Relaxed structures: Nb

Hydrostatic pressure was applied to Nb. The atoms and the lattice relaxed at each pressure.

Nb (Im-3m), at 3 GPa, relaxed in PBE (VASP):
{"group": "Im-3m", "cell": {"a": 3.305}, "sites": [["Nb", "2a", 0, 0, 0]]}

Nb (Im-3m), at 6 GPa, relaxed in PBE (VASP):
{"group": "Im-3m", "cell": {"a": 3.288}, "sites": [["Nb", "2a", 0, 0, 0]]}

Nb (Im-3m), at 12 GPa, relaxed in PBE (VASP):
{"group": "Im-3m", "cell": {"a": 3.257}, "sites": [["Nb", "2a", 0, 0, 0]]}
